Computed properties of TaWS4 (C2/m)

TaWS4 was derived from WS2 (P63/mmc) by replacing 50% of the W by Ta in an ordered pattern.

We optimised the atoms and lattice with plane-wave PBE+D3(BJ) in GPAW, keeping the symmetry.

Computing times, on virtual CPUs of a shared server
Method | k-points | One run
PBE+D3(BJ) (GPAW) | 9×6×9 | 15 min on 8 CPUs
One run is the wall time to compute the 12-atom cell from scratch, at fixed geometry with those k-points, plus any analysis of its bands, orbitals and charges, which differs between methods.

The density of states is a broadened average over interpolated bands, and can be 20% or more from the value at the Fermi level itself. The formation energy's elemental references include the S8 molecule.

data_TaWS4
_symmetry_space_group_name_H-M 'C2/m'
_symmetry_Int_Tables_number 12
_cell_length_a 24.578
_cell_length_b 3.233
_cell_length_c 5.607
_cell_angle_alpha 90
_cell_angle_beta 103.09
_cell_angle_gamma 90
loop_
_atom_site_label
_atom_site_fract_x
_atom_site_fract_y
_atom_site_fract_z
S1 0.3091 0 0.6471
S2 0.8102 0 0.1391
S3 0.5592 0 0.2223
S4 0.0604 0 0.7321
Ta1 0.1251 0 0.455
W1 0.3749 0 0.0392

Property | PBE+D3(BJ)
Formation energy (eV/atom) | −1.065
Volume per atom (Å³) | 18.08
Density of states within 0.4 eV of E_F (states/eV per atom) | 0.40

It has no band gap in PBE+D3(BJ), and the states at the Fermi level are mainly Ta d, W d and S p.